Relaxed structures: HfN

The crystal structure of HfN at 5 GPa was changed from P63/mmc to zinc blende, WC type, NiAs type or wurtzite. The composition was held, and the atoms and the lattice relaxed at 5 GPa within each structure's symmetry.

HfN (F-43m), at 5 GPa, relaxed in PBEsol (VASP):
{"group": "F-43m", "cell": {"a": 4.825}, "sites": [["Hf", "4a", 0, 0, 0], ["N", "4d", 0.25, 0.25, 0.75]]}

HfN (P-6m2), at 5 GPa, relaxed in PBEsol (VASP):
{"group": "P-6m2", "cell": {"a": 3.038, "c": 2.86}, "sites": [["Hf", "1a", 0, 0, 0], ["N", "1d", "1/3", "2/3", 0.5]]}

HfN (P63/mmc), at 5 GPa, started as NiAs type, relaxed in PBEsol (VASP):
{"group": "P6_3/mmc", "cell": {"a": 3.095, "c": 5.575}, "sites": [["Hf", "2a", 0, 0, 0], ["N", "2c", "1/3", "2/3", 0.25]]}

HfN (P63mc), at 5 GPa, relaxed in PBEsol (VASP):
{"group": "P6_3mc", "cell": {"a": 3.441, "c": 5.469}, "sites": [["Hf", "2b", "1/3", "2/3", 0.9978], ["N", "2b", "1/3", "2/3", 0.3782]]}
